Relaxed structures: Hf4ZrS8Te2

In Hf4ZrS8Te2, every Zr atom was replaced by V, Nb, Mo or Sn. Each began in the structure of Hf4ZrS8Te2, and the atoms and the lattice relaxed within its symmetry.

Hf4ZrS8Te2 (P3m1), relaxed in r2SCAN+rVV10:
{"group": "P3m1", "cell": {"a": 3.694, "c": 30.49}, "sites": [["Hf", "1a", 0, 0, 0.2091], ["Hf", "1a", 0, 0, 0.4002], ["Hf", "1a", 0, 0, 0.5913], ["Hf", "1a", 0, 0, 0.8063], ["S", "1b", "1/3", "2/3", 0.2552], ["S", "1b", "1/3", "2/3", 0.4464], ["S", "1b", "1/3", "2/3", 0.6378], ["S", "1b", "1/3", "2/3", 0.8501], ["S", "1c", "2/3", "1/3", 0.1626], ["S", "1c", "2/3", "1/3", 0.354], ["S", "1c", "2/3", "1/3", 0.5452], ["S", "1c", "2/3", "1/3", 0.9482], ["Te", "1b", "1/3", "2/3", 0.0571], ["Te", "1c", "2/3", "1/3", 0.7434], ["Zr", "1a", 0, 0, 0.993]]}

Hf4VS8Te2 (P3m1), spin-polarized, relaxed in r2SCAN+rVV10:
{"group": "P3m1", "cell": {"a": 3.64, "c": 30.35}, "sites": [["Hf", "1a", 0, 0, 0.206], ["Hf", "1a", 0, 0, 0.3995], ["Hf", "1a", 0, 0, 0.5929], ["Hf", "1a", 0, 0, 0.8107], ["S", "1b", "1/3", "2/3", 0.2532], ["S", "1b", "1/3", "2/3", 0.4468], ["S", "1b", "1/3", "2/3", 0.6404], ["S", "1b", "1/3", "2/3", 0.8554], ["S", "1c", "2/3", "1/3", 0.1587], ["S", "1c", "2/3", "1/3", 0.3523], ["S", "1c", "2/3", "1/3", 0.5457], ["S", "1c", "2/3", "1/3", 0.9533], ["Te", "1b", "1/3", "2/3", 0.0497], ["Te", "1c", "2/3", "1/3", 0.7465], ["V", "1a", 0, 0, 0.989]]}

Hf4MoS8Te2 (P3m1), unstable to distortion according to a learned potential, relaxed in r2SCAN+rVV10:
{"group": "P3m1", "cell": {"a": 3.614, "c": 30.456}, "sites": [["Hf", "1a", 0, 0, 0.2062], ["Hf", "1a", 0, 0, 0.3994], ["Hf", "1a", 0, 0, 0.5926], ["Hf", "1a", 0, 0, 0.8103], ["Mo", "1a", 0, 0, 0.9915], ["S", "1b", "1/3", "2/3", 0.2535], ["S", "1b", "1/3", "2/3", 0.4468], ["S", "1b", "1/3", "2/3", 0.6404], ["S", "1b", "1/3", "2/3", 0.8555], ["S", "1c", "2/3", "1/3", 0.1583], ["S", "1c", "2/3", "1/3", 0.3519], ["S", "1c", "2/3", "1/3", 0.5453], ["S", "1c", "2/3", "1/3", 0.9502], ["Te", "1b", "1/3", "2/3", 0.0522], ["Te", "1c", "2/3", "1/3", 0.7459]]}

Hf4SnS8Te2 (P3m1), relaxed in r2SCAN+rVV10:
{"group": "P3m1", "cell": {"a": 3.701, "c": 30.576}, "sites": [["Hf", "1a", 0, 0, 0.2104], ["Hf", "1a", 0, 0, 0.4006], ["Hf", "1a", 0, 0, 0.591], ["Hf", "1a", 0, 0, 0.8052], ["S", "1b", "1/3", "2/3", 0.2563], ["S", "1b", "1/3", "2/3", 0.4466], ["S", "1b", "1/3", "2/3", 0.6371], ["S", "1b", "1/3", "2/3", 0.8488], ["S", "1c", "2/3", "1/3", 0.1641], ["S", "1c", "2/3", "1/3", 0.3547], ["S", "1c", "2/3", "1/3", 0.5451], ["S", "1c", "2/3", "1/3", 0.9464], ["Sn", "1a", 0, 0, 0.994], ["Te", "1b", "1/3", "2/3", 0.0571], ["Te", "1c", "2/3", "1/3", 0.7426]]}
